Relaxed structures: ZnSiP2

In ZnSiP2, one Si atom in 10 was replaced by Mg, Mn or Pt. All runs used one cell of 40 atoms, in which the atoms and the lattice relaxed.

Mg substituting for Si in ZnSiP2 (I-42d), 1 in 10, relaxed in r2SCAN:
{"group": "I-4", "cell": {"a": 12.031, "c": 10.607}, "sites": [["Mg", "2a", 0, 0, 0], ["P", "8g", 0.0468, 0.6521, 0.6188], ["P", "8g", 0.0476, 0.1574, 0.8603], ["P", "8g", 0.0544, 0.6454, 0.1288], ["P", "8g", 0.0587, 0.1533, 0.3767], ["P", "8g", 0.2388, 0.75, 0.8774], ["Si", "2c", 0, 0.5, 0.25], ["Si", "8g", 0.0974, 0.7955, 0.7444], ["Si", "8g", 0.1019, 0.301, 0.4989], ["Zn", "2b", 0, 0, 0.5], ["Zn", "2d", 0, 0.5, 0.75], ["Zn", "8g", 0.0959, 0.298, 0.0008], ["Zn", "8g", 0.1018, 0.7992, 0.2581]]}

Mg substituting for Si in ZnSiP2 (I-42d), 1 in 10, relaxed in PBEsol:
{"group": "I-4", "cell": {"a": 11.973, "c": 10.586}, "sites": [["Mg", "2a", 0, 0, 0], ["P", "8g", 0.0474, 0.651, 0.6187], ["P", "8g", 0.0487, 0.1575, 0.8599], ["P", "8g", 0.0542, 0.6464, 0.129], ["P", "8g", 0.0577, 0.1529, 0.3769], ["P", "8g", 0.2394, 0.7509, 0.8776], ["Si", "2c", 0, 0.5, 0.25], ["Si", "8g", 0.0975, 0.7955, 0.7442], ["Si", "8g", 0.1019, 0.301, 0.4991], ["Zn", "2b", 0, 0, 0.5], ["Zn", "2d", 0, 0.5, 0.75], ["Zn", "8g", 0.0954, 0.2977, 0.001], ["Zn", "8g", 0.102, 0.7987, 0.2589]]}

Mg substituting for Si in ZnSiP2 (I-42d), 1 in 10, relaxed in r2SCAN+rVV10:
{"group": "I-4", "cell": {"a": 11.997, "c": 10.582}, "sites": [["Mg", "2a", 0, 0, 0], ["P", "8g", 0.047, 0.6518, 0.6187], ["P", "8g", 0.0479, 0.1573, 0.8603], ["P", "8g", 0.0543, 0.6456, 0.1289], ["P", "8g", 0.0585, 0.1532, 0.3768], ["P", "8g", 0.239, 0.7502, 0.8774], ["Si", "2c", 0, 0.5, 0.25], ["Si", "8g", 0.0975, 0.7955, 0.7444], ["Si", "8g", 0.1019, 0.301, 0.499], ["Zn", "2b", 0, 0, 0.5], ["Zn", "2d", 0, 0.5, 0.75], ["Zn", "8g", 0.0958, 0.2979, 0.0009], ["Zn", "8g", 0.1017, 0.7991, 0.2584]]}

Mn substituting for Si in ZnSiP2 (I-42d), 1 in 10, spin-polarized, relaxed in r2SCAN:
{"group": "I-4", "cell": {"a": 11.967, "c": 10.602}, "sites": [["Mn", "2a", 0, 0, 0], ["P", "8g", 0.0433, 0.1448, 0.8648], ["P", "8g", 0.0493, 0.6534, 0.6218], ["P", "8g", 0.0528, 0.645, 0.1265], ["P", "8g", 0.0571, 0.1546, 0.3775], ["P", "8g", 0.2398, 0.7478, 0.8761], ["Si", "2c", 0, 0.5, 0.25], ["Si", "8g", 0.0995, 0.7986, 0.7451], ["Si", "8g", 0.0998, 0.3023, 0.5001], ["Zn", "2b", 0, 0, 0.5], ["Zn", "2d", 0, 0.5, 0.75], ["Zn", "8g", 0.0976, 0.2938, 0.9995], ["Zn", "8g", 0.1012, 0.7982, 0.256]]}

Mn substituting for Si in ZnSiP2 (I-42d), 1 in 10, spin-polarized, relaxed in PBEsol:
{"group": "I-4", "cell": {"a": 11.9, "c": 10.561}, "sites": [["Mn", "2a", 0, 0, 0], ["P", "8g", 0.043, 0.1416, 0.8676], ["P", "8g", 0.0504, 0.6527, 0.6222], ["P", "8g", 0.0519, 0.6459, 0.126], ["P", "8g", 0.0558, 0.1541, 0.3772], ["P", "8g", 0.2407, 0.7477, 0.876], ["Si", "2c", 0, 0.5, 0.25], ["Si", "8g", 0.0992, 0.3025, 0.5001], ["Si", "8g", 0.0993, 0.7992, 0.7457], ["Zn", "2b", 0, 0, 0.5], ["Zn", "2d", 0, 0.5, 0.75], ["Zn", "8g", 0.0982, 0.2926, 0.999], ["Zn", "8g", 0.1015, 0.7982, 0.2551]]}

Mn substituting for Si in ZnSiP2 (I-42d), 1 in 10, spin-polarized, relaxed in r2SCAN+rVV10:
{"group": "I-4", "cell": {"a": 11.933, "c": 10.579}, "sites": [["Mn", "2a", 0, 0, 0], ["P", "8g", 0.0435, 0.1446, 0.8647], ["P", "8g", 0.0496, 0.6531, 0.6217], ["P", "8g", 0.0527, 0.6453, 0.1265], ["P", "8g", 0.0569, 0.1545, 0.3776], ["P", "8g", 0.2399, 0.7479, 0.8762], ["Si", "2c", 0, 0.5, 0.25], ["Si", "8g", 0.0995, 0.7986, 0.745], ["Si", "8g", 0.0998, 0.3024, 0.5001], ["Zn", "2b", 0, 0, 0.5], ["Zn", "2d", 0, 0.5, 0.75], ["Zn", "8g", 0.0976, 0.2934, 0.9994], ["Zn", "8g", 0.1012, 0.7981, 0.2562]]}

Mn substituting for Si in ZnSiP2 (I-42d), 1 in 10, spin-polarized, relaxed in HSEsol:
{"group": "I-4", "cell": {"a": 11.9, "c": 10.604}, "sites": [["Mn", "2a", 0, 0, 0], ["P", "8g", 0.0437, 0.1439, 0.8597], ["P", "8g", 0.0503, 0.6527, 0.6209], ["P", "8g", 0.0527, 0.645, 0.1271], ["P", "8g", 0.0577, 0.1556, 0.379], ["P", "8g", 0.2379, 0.7481, 0.8767], ["Si", "2c", 0, 0.5, 0.25], ["Si", "8g", 0.0997, 0.3035, 0.5004], ["Si", "8g", 0.0999, 0.7984, 0.7431], ["Zn", "2b", 0, 0, 0.5], ["Zn", "2d", 0, 0.5, 0.75], ["Zn", "8g", 0.0966, 0.2913, 0.9994], ["Zn", "8g", 0.1014, 0.7966, 0.2589]]}

Pt substituting for Si in ZnSiP2 (I-42d), 1 in 10, relaxed in r2SCAN:
{"group": "I-4", "cell": {"a": 11.923, "c": 10.667}, "sites": [["P", "8g", 0.0451, 0.1406, 0.8599], ["P", "8g", 0.0503, 0.6529, 0.6221], ["P", "8g", 0.0517, 0.6458, 0.1264], ["P", "8g", 0.0567, 0.156, 0.3801], ["P", "8g", 0.2374, 0.7495, 0.8767], ["Pt", "2a", 0, 0, 0], ["Si", "2c", 0, 0.5, 0.25], ["Si", "8g", 0.0991, 0.8006, 0.7428], ["Si", "8g", 0.1001, 0.3042, 0.501], ["Zn", "2b", 0, 0, 0.5], ["Zn", "2d", 0, 0.5, 0.75], ["Zn", "8g", 0.0963, 0.29, 0.9969], ["Zn", "8g", 0.1016, 0.7957, 0.2601]]}

Pt substituting for Si in ZnSiP2 (I-42d), 1 in 10, relaxed in PBEsol:
{"group": "I-4", "cell": {"a": 11.862, "c": 10.643}, "sites": [["P", "8g", 0.0461, 0.1402, 0.86], ["P", "8g", 0.0511, 0.6469, 0.1265], ["P", "8g", 0.0512, 0.6517, 0.6219], ["P", "8g", 0.0557, 0.1557, 0.3801], ["P", "8g", 0.2377, 0.7501, 0.877], ["Pt", "2a", 0, 0, 0], ["Si", "2c", 0, 0.5, 0.25], ["Si", "8g", 0.0989, 0.8006, 0.7427], ["Si", "8g", 0.0999, 0.3045, 0.5011], ["Zn", "2b", 0, 0, 0.5], ["Zn", "2d", 0, 0.5, 0.75], ["Zn", "8g", 0.096, 0.2892, 0.9966], ["Zn", "8g", 0.102, 0.7953, 0.2605]]}

Pt substituting for Si in ZnSiP2 (I-42d), 1 in 10, relaxed in r2SCAN+rVV10:
{"group": "I-4", "cell": {"a": 11.886, "c": 10.644}, "sites": [["P", "8g", 0.0454, 0.1405, 0.8596], ["P", "8g", 0.0506, 0.6525, 0.622], ["P", "8g", 0.0515, 0.6461, 0.1265], ["P", "8g", 0.0565, 0.156, 0.3802], ["P", "8g", 0.2374, 0.7497, 0.8768], ["Pt", "2a", 0, 0, 0], ["Si", "2c", 0, 0.5, 0.25], ["Si", "8g", 0.0991, 0.8005, 0.7426], ["Si", "8g", 0.1001, 0.3044, 0.5011], ["Zn", "2b", 0, 0, 0.5], ["Zn", "2d", 0, 0.5, 0.75], ["Zn", "8g", 0.0962, 0.2895, 0.9968], ["Zn", "8g", 0.1017, 0.7955, 0.2604]]}

Pt substituting for Si in ZnSiP2 (I-42d), 1 in 10, relaxed in HSEsol:
{"group": "I-4", "cell": {"a": 11.863, "c": 10.625}, "sites": [["P", "8g", 0.0447, 0.1385, 0.858], ["P", "8g", 0.0508, 0.653, 0.6221], ["P", "8g", 0.0514, 0.6455, 0.1262], ["P", "8g", 0.057, 0.1568, 0.381], ["P", "8g", 0.2364, 0.7494, 0.8768], ["Pt", "2a", 0, 0, 0], ["Si", "2c", 0, 0.5, 0.25], ["Si", "8g", 0.0996, 0.8009, 0.7421], ["Si", "8g", 0.0999, 0.305, 0.5015], ["Zn", "2b", 0, 0, 0.5], ["Zn", "2d", 0, 0.5, 0.75], ["Zn", "8g", 0.0961, 0.2883, 0.9963], ["Zn", "8g", 0.1015, 0.7946, 0.2612]]}
